Relaxed structures: Fe3Co2Ni

In Fe3Co2Ni, every Co atom was replaced by Mn or Pt. Each began in the structure of Fe3Co2Ni, and the atoms and the lattice relaxed within its symmetry.

Fe3Co2Ni (P4/mmm), spin-polarized, relaxed in WC (SIESTA):
{"group": "P4/mmm", "cell": {"a": 2.84, "c": 8.264}, "sites": [["Co", "2h", 0.5, 0.5, 0.3315], ["Fe", "1b", 0, 0, 0.5], ["Fe", "2g", 0, 0, 0.1674], ["Ni", "1c", 0.5, 0.5, 0]]}

Fe3Mn2Ni (P4/mmm), spin-polarized, relaxed in WC (SIESTA):
{"group": "P4/mmm", "cell": {"a": 2.791, "c": 8.401}, "sites": [["Fe", "1b", 0, 0, 0.5], ["Fe", "2g", 0, 0, 0.1714], ["Mn", "2h", 0.5, 0.5, 0.3349], ["Ni", "1c", 0.5, 0.5, 0]]}

Fe3Pt2Ni (P4/mmm), spin-polarized, not the ground state, unstable to distortion according to a learned potential, relaxed in WC (SIESTA):
{"group": "P4/mmm", "cell": {"a": 3.117, "c": 8.014}, "sites": [["Fe", "1b", 0, 0, 0.5], ["Fe", "2g", 0, 0, 0.1468], ["Ni", "1c", 0.5, 0.5, 0], ["Pt", "2h", 0.5, 0.5, 0.3241]]}

Fe3Pt2Ni (P4/mmm), held on the lattice of Fe3Co2Ni, spin-polarized, relaxed in PBEsol (VASP):
{"group": "P4/mmm", "cell": {"a": 2.836, "c": 8.195}, "sites": [["Fe", "1b", 0, 0, 0.5], ["Fe", "2g", 0, 0, 0.1375], ["Ni", "1c", 0.5, 0.5, 0], ["Pt", "2h", 0.5, 0.5, 0.3173]]}

Fe3Pt2Ni (P4/mmm), held on the lattice of Fe3Co2Ni, spin-polarized, relaxed in WC (SIESTA):
{"group": "P4/mmm", "cell": {"a": 2.84, "c": 8.252}, "sites": [["Fe", "1b", 0, 0, 0.5], ["Fe", "2g", 0, 0, 0.1376], ["Ni", "1c", 0.5, 0.5, 0], ["Pt", "2h", 0.5, 0.5, 0.3173]]}
